Computed properties of Ta5VAg2 (P-4m2)

This crystal was built from Ta5VPt2 (P-4m2) by replacing Pt by Ag.

How was it computed?
The geometry is from r2SCAN (VASP, 500 eV cutoff) under symmetry constraints. Values from PBEsol (VASP) and the machine-learned potential MACE-MPA-0 follow a separate relaxation.

Computing times, on virtual CPUs of a shared Intel Xeon server
Method | k-points | One run
r2SCAN (VASP) | 8×8×8 | not given
PBEsol (VASP) | 8×8×8 | not given
MACE-MPA-0 | n/a | under 1 s on 1 CPU
PBEsol+DMFT (w2dynamics) | 8×8×8 | 10 min on 8 CPUs
One run is the wall time to compute the 8-atom cell from scratch, at fixed geometry with those k-points, plus any analysis of its bands, orbitals and charges, which differs between methods. DMFT's k-points and times are for primitive cells, which can have fewer atoms, and one run covers its bands and all the iterations of its loop.

r2SCAN tends to overstate a metal's moments. The density of states is a broadened average over interpolated bands, and can be 20% or more from the value at the Fermi level itself. The spins were started parallel, and another order may lie lower.

Where are the atoms?
Tetragonal, P-4m2 (No. 115), with a = 5.193 Å, c = 5.140 Å
V 1d (0, 0, 1/2)
Ta 1a (0, 0, 0), 4k (1/2, 0.251, 0.248)
Ag 2g (0, 1/2, 0.259)

What does the calculation predict?
Formation energy (eV/atom): r2SCAN gives 0.260, PBEsol gives 0.241, MACE-MPA-0 gives 0.271
Spin moment per atom (μB): r2SCAN gives 0.27, PBEsol gives 0.21
Volume per atom (Å³): r2SCAN gives 17.32, PBEsol gives 16.88, MACE-MPA-0 gives 17.31
Bulk modulus (GPa): MACE-MPA-0 gives 149
Density of states at E_F (states/eV per atom): r2SCAN gives 0.96, PBEsol gives 1.26

It has no band gap in r2SCAN, and the states at the Fermi level are mainly Ta d. Dynamical mean-field theory (PBEsol+DMFT in w2dynamics; U = 4.9 eV and J = 0.64 eV on V d) describes the paramagnet at 600 K. Such results depend on U and J. The paramagnet is a metal whose quasiparticles are damped, so its mass enhancement is rough. It has a mass enhancement of 1.5 and unscreened d moments of up to 1.2 μB.

What is known of its stability?
At 0 K, MACE-MPA-0 finds it unstable, with imaginary vibration in a supercell of 64 atoms (down to 41i cm⁻¹). In r2SCAN it is unstable against its elements.